Relaxed structures: Sc2AlN3

One point defect at a time was put into Sc2AlN3: N vacancy (next to 3 Al and 3 Sc); Sc vacancy; Al-on-Sc antisite. The perfect cell has 24 atoms. Its lattice was held, and the atoms relaxed.

A neutral Al-on-Sc antisite in Sc2AlN3 (P-3m1), 24-atom cell, relaxed in PBEsol (GPAW):
{"group": "P3m1", "cell": {"a": 6.152, "c": 7.476}, "sites": [["Al", "1a", 0, 0, 0.3329], ["Al", "1b", "1/3", "2/3", 0.9959], ["Al", "3d", 0.329, 0.1645, 0.0025], ["N", "1a", 0, 0, 0.8471], ["N", "1b", "1/3", "2/3", 0.4986], ["N", "1c", "2/3", "1/3", 0.1516], ["N", "3d", 0.0011, 0.5006, 0.8496], ["N", "3d", 0.1603, 0.3205, 0.1557], ["N", "3d", 0.3271, 0.1635, 0.4963], ["Sc", "1c", "2/3", "1/3", 0.6731], ["Sc", "3d", 0.0001, 0.5001, 0.3234], ["Sc", "3d", 0.1661, 0.3323, 0.6728]]}
